Computed properties of TbMn4Au (F-43m)

This crystal was modelled from TbNi4Au (F-43m) by replacing Ni by Mn.

We optimised the atoms and lattice with plane-wave PBEsol in VASP, keeping the symmetry. For comparison we relaxed it with the machine-learned potential PET-OMat-S.

Computing times, on virtual CPUs of a shared Intel Xeon server
Method | k-points | One run
PBEsol (VASP) | 9×9×9 | not given
PET-OMat-S | n/a | under 1 s on 1 CPU
PBEsol+DMFT (w2dynamics) | 16×16×16 | 5.7 min on 8 CPUs
One run is the wall time to compute the 6-atom cell from scratch, at fixed geometry with those k-points, plus any analysis of its bands, orbitals and charges, which differs between methods. DMFT's k-points and times are for primitive cells, which can have fewer atoms, and one run covers its bands and all the iterations of its loop.

The formation energy's elemental references include antiferromagnetic fcc Mn. PBEsol: Without U the 4f levels lie too near the Fermi level. The density of states is a broadened average over interpolated bands, and can be 20% or more from the value at the Fermi level itself. Bulk TbMn4Au was computed with parallel spins. At its relaxed geometry under PBEsol, the lower of two antiparallel starts ends about 120 meV per magnetic atom lower, so the moment, gap and stability given are not the ground state's.

Cubic, F-43m (No. 216), with a = 6.965 Å
Mn 16e (0.125, 0.125, 0.625)
Tb 4a (0, 0, 0)
Au 4c (1/4, 1/4, 1/4)

Property | PBEsol | PET-OMat-S
Formation energy (eV/atom) | 0.145 | 0.055
Spin moment per atom (μB) | 2.15 | n/a
Volume per atom (Å³) | 14.08 | 15.18
Bulk modulus (GPa) | n/a | 92
Density of states at E_F (states/eV per atom) | 2.55 | n/a

It has no band gap in PBEsol, and the states at the Fermi level are mainly Mn d and Tb f. Dynamical mean-field theory (PBEsol+DMFT in w2dynamics; U = 6 eV and J = 0.76 eV on Mn d; no 4f states) describes the paramagnet at 600 K. Such results depend on U and J. The paramagnet is a bad metal, in which d electrons of Mn scatter too strongly to form quasiparticles, so it has no mass enhancement. It has unscreened d moments of up to 2.4 μB.

At 0 K, PET-OMat-S finds it unstable, with imaginary vibration in a supercell of 48 atoms (down to 55i cm⁻¹). In PBEsol it is unstable against its elements.